Trigonal Sr2ZrVS6 from first principles

This crystal was built from Sr2ZrTiS6 (P-3m1; itself made from BaTiS3 by substitution) by replacing Ti by V.

The geometry is from PBE (GPAW, 550 eV cutoff) under symmetry constraints. Values from the machine-learned potential SevenNet-0 follow a separate relaxation.

Computing times, on virtual CPUs of a shared server
Method | k-points | One run
PBE (GPAW) | 6×6×6 | 4 min on 8 CPUs
SevenNet-0 | n/a | under 1 s on 1 CPU
One run is the wall time to compute the 10-atom cell from scratch, at fixed geometry with those k-points, plus any analysis of its bands, orbitals and charges, which differs between methods.

A machine-learned potential finds that this structure, once disturbed, distorts and gains at least 21 meV per atom. The density of states is a broadened average over interpolated bands, and can be 20% or more from the value at the Fermi level itself. The formation energy's elemental references include the S8 molecule. The spins were started parallel, and another order may lie lower.

The crystal is trigonal (P-3m1). Its primitive cell in POSCAR format:
Sr2ZrVS6
1.0
6.697 0 0
-3.3485 5.7998 0
0 0 5.9311
S V Sr Zr
6 1 2 1
Direct
0.83 0.17 0.7688
0.6599 0.83 0.2312
0.17 0.3401 0.2312
0.83 0.6599 0.7688
0.17 0.83 0.2312
0.3401 0.17 0.7688
0 0 0
0.3333 0.6667 0.8106
0.6667 0.3333 0.1894
0 0 0.5

Formation energy (eV/atom): PBE gives −1.478, SevenNet-0 gives −1.459
Spin moment per atom (μB): PBE gives 0.06
Volume per atom (Å³): PBE gives 23.04, SevenNet-0 gives 23.63
Density of states at E_F (states/eV per atom): PBE gives 0.38

It has no band gap in PBE, and the states at the Fermi level are mainly V d and S p.

At 0 K, SevenNet-0 finds it unstable, with imaginary vibration at the zone centre (down to 90i cm⁻¹).